Relaxed structures: Co3IrGe4

In Co3IrGe4, every Co atom was replaced by Pd or Pt. Each began in the structure of Co3IrGe4, and the atoms and the lattice relaxed within its symmetry.

Pd3IrGe4 (C2/m), unstable to distortion according to a learned potential, relaxed in PBEsol:
{"group": "C2/m", "cell": {"a": 12.471, "b": 3.82, "c": 5.487, "beta": 99.13}, "sites": [["Ge", "4i", 0.0734, 0.5, 0.277], ["Ge", "4i", 0.1791, 0, 0.8333], ["Ir", "2a", 0, 0, 0], ["Pd", "2c", 0, 0, 0.5], ["Pd", "4i", 0.2149, 0, 0.3167]]}

Pd3IrGe4 (C2/m), unstable to distortion according to a learned potential, relaxed in HSE06:
{"group": "C2/m", "cell": {"a": 12.56, "b": 3.793, "c": 5.543, "beta": 98.66}, "sites": [["Ge", "4i", 0.0726, 0.5, 0.2726], ["Ge", "4i", 0.1784, 0, 0.8369], ["Ir", "2a", 0, 0, 0], ["Pd", "2c", 0, 0, 0.5], ["Pd", "4i", 0.2158, 0, 0.3133]]}

Pd3IrGe4 (C2/m), unstable to distortion according to a learned potential, relaxed in HSE12s:
{"group": "C2/m", "cell": {"a": 12.542, "b": 3.779, "c": 5.544, "beta": 98.59}, "sites": [["Ge", "4i", 0.0724, 0.5, 0.2715], ["Ge", "4i", 0.1784, 0, 0.8384], ["Ir", "2a", 0, 0, 0], ["Pd", "2c", 0, 0, 0.5], ["Pd", "4i", 0.2161, 0, 0.3126]]}

Pt3IrGe4 (C2/m), unstable to distortion according to a learned potential, relaxed in PBEsol:
{"group": "C2/m", "cell": {"a": 13.183, "b": 3.702, "c": 5.653, "beta": 108.21}, "sites": [["Ge", "4i", 0.0896, 0.5, 0.3029], ["Ge", "4i", 0.1687, 0, 0.8546], ["Ir", "2a", 0, 0, 0], ["Pt", "2c", 0, 0, 0.5], ["Pt", "4i", 0.2484, 0, 0.3116]]}

Pt3IrGe4 (C2/m), unstable to distortion according to a learned potential, relaxed in HSE06:
{"group": "C2/m", "cell": {"a": 13.157, "b": 3.715, "c": 5.679, "beta": 108.69}, "sites": [["Ge", "4i", 0.0893, 0.5, 0.3], ["Ge", "4i", 0.1696, 0, 0.8566], ["Ir", "2a", 0, 0, 0], ["Pt", "2c", 0, 0, 0.5], ["Pt", "4i", 0.2497, 0, 0.3125]]}

Pt3IrGe4 (C2/m), unstable to distortion according to a learned potential, relaxed in HSE12s:
{"group": "C2/m", "cell": {"a": 13.135, "b": 3.702, "c": 5.674, "beta": 108.66}, "sites": [["Ge", "4i", 0.0894, 0.5, 0.2995], ["Ge", "4i", 0.1694, 0, 0.8575], ["Ir", "2a", 0, 0, 0], ["Pt", "2c", 0, 0, 0.5], ["Pt", "4i", 0.2496, 0.5, 0.6872]]}

Pd3IrGe4 (C2/m), held on the lattice of Co3IrGe4, relaxed in r2SCAN:
{"group": "C2/m", "cell": {"a": 11.755, "b": 3.734, "c": 5.077, "beta": 98.8}, "sites": [["Ge", "4i", 0.0753, 0.5, 0.2819], ["Ge", "4i", 0.1819, 0, 0.8353], ["Ir", "2a", 0, 0, 0], ["Pd", "2c", 0, 0, 0.5], ["Pd", "4i", 0.2178, 0, 0.3238]]}

Pd3IrGe4 (C2/m), held on the lattice of Co3IrGe4, relaxed in PBEsol:
{"group": "C2/m", "cell": {"a": 11.654, "b": 3.74, "c": 5.059, "beta": 99.55}, "sites": [["Ge", "4i", 0.076, 0.5, 0.2849], ["Ge", "4i", 0.1825, 0, 0.8352], ["Ir", "2a", 0, 0, 0], ["Pd", "2c", 0, 0, 0.5], ["Pd", "4i", 0.2182, 0, 0.3247]]}

Pd3IrGe4 (C2/m), held on the lattice of Co3IrGe4, relaxed in HSE06:
{"group": "C2/m", "cell": {"a": 11.76, "b": 3.691, "c": 5.083, "beta": 97.95}, "sites": [["Ge", "4i", 0.0752, 0.5, 0.2789], ["Ge", "4i", 0.1816, 0, 0.8361], ["Ir", "2a", 0, 0, 0], ["Pd", "2c", 0, 0, 0.5], ["Pd", "4i", 0.2167, 0, 0.3248]]}

Pd3IrGe4 (C2/m), held on the lattice of Co3IrGe4, relaxed in HSE12s:
{"group": "C2/m", "cell": {"a": 11.774, "b": 3.656, "c": 5.099, "beta": 97.74}, "sites": [["Ge", "4i", 0.0757, 0.5, 0.2778], ["Ge", "4i", 0.1811, 0, 0.8373], ["Ir", "2a", 0, 0, 0], ["Pd", "2c", 0, 0, 0.5], ["Pd", "4i", 0.2168, 0, 0.3245]]}
